Trigonal Eu3O2S from first principles

The starting structure is that of EuO (Fm-3m), with 1/3 of the O replaced by S in one ordered arrangement.

PBEsol: plane-wave DFT (VASP), gave the structure
MACE-MPA-0: machine-learned potential, relaxed for itself

Computing times, on virtual CPUs of a shared AMD EPYC server
Method | k-points | One run
PBEsol (VASP) | 11×11×4 | 3.4 min on 12 CPUs
HSEsol (VASP) | 6×6×2 | 26 min on 16 CPUs
MACE-MPA-0 | n/a | under 1 s on 1 CPU
One run is the wall time to compute the 6-atom cell from scratch, at fixed geometry with those k-points, plus any analysis of its bands, orbitals and charges, which differs between methods.

The formation energy's elemental references include the S8 molecule. PBEsol: Without U the 4f levels lie too near the Fermi level. The density of states is a broadened average over interpolated bands, and can be 20% or more from the value at the Fermi level itself. The spins were started parallel, and another order may lie lower.

The crystal is trigonal (P-3m1). Its primitive cell in extended XYZ format, in Å:
6
Lattice="3.6681 0 0 -1.834 3.1766 0 0 0 9.1018" pbc="T T T"
O 0 2.118 7.726
O 1.834 1.059 1.376
S 0 0 4.551
Eu 0 0 0
Eu 1.834 1.059 6.342
Eu 0 2.118 2.76

Property | PBEsol | MACE-MPA-0
Formation energy (eV/atom) | −2.667 | −2.579
Spin moment per atom (μB) | 3.45 | n/a
Volume per atom (Å³) | 17.68 | 19.05
Bulk modulus (GPa) | n/a | 76
Density of states at E_F (states/eV per atom) | 1.42 | n/a

It has no band gap in PBEsol, and the states at the Fermi level are mainly Eu f.

At 0 K, MACE-MPA-0 finds no imaginary vibration in a supercell of 24 atoms.